Relaxed structures: V4AlC3

Biaxial strain was applied to V4AlC3 in the (0001) plane. Positive strain is tensile. Indices refer to the conventional cell of the ordered crystal (P63/mmc). The atoms and the rest of the lattice relaxed, so that the only stress is the imposed one.

V4AlC3 (P63/mmc), +1.5% biaxial strain in the (0001) plane, relaxed in PBE (GPAW):
{"group": "P6_3/mmc", "cell": {"a": 2.97, "c": 22.606}, "sites": [["Al", "2c", "1/3", "2/3", 0.25], ["C", "2a", 0, 0, 0], ["C", "4f", "1/3", "2/3", 0.6079], ["V", "4e", 0, 0, 0.1545], ["V", "4f", "1/3", "2/3", 0.0545]]}

V4AlC3 (P63/mmc), +3% biaxial strain in the (0001) plane, relaxed in PBE (GPAW):
{"group": "P6_3/mmc", "cell": {"a": 3.013, "c": 22.401}, "sites": [["Al", "2c", "1/3", "2/3", 0.25], ["C", "2a", 0, 0, 0], ["C", "4f", "1/3", "2/3", 0.6081], ["V", "4e", 0, 0, 0.1544], ["V", "4f", "1/3", "2/3", 0.0545]]}

V4AlC3 (P63/mmc), +4.5% biaxial strain in the (0001) plane, relaxed in PBE (GPAW):
{"group": "P6_3/mmc", "cell": {"a": 3.057, "c": 22.187}, "sites": [["Al", "2c", "1/3", "2/3", 0.25], ["C", "2a", 0, 0, 0], ["C", "4f", "1/3", "2/3", 0.6083], ["V", "4e", 0, 0, 0.1541], ["V", "4f", "1/3", "2/3", 0.0544]]}

V4AlC3 (P63/mmc), +4.5% biaxial strain in the (0001) plane, other dimensions held, relaxed in PBE (GPAW):
{"group": "P6_3/mmc", "cell": {"a": 3.057, "c": 22.813}, "sites": [["Al", "2c", "1/3", "2/3", 0.25], ["C", "2a", 0, 0, 0], ["C", "4f", "1/3", "2/3", 0.6073], ["V", "4e", 0, 0, 0.1526], ["V", "4f", "1/3", "2/3", 0.0539]]}
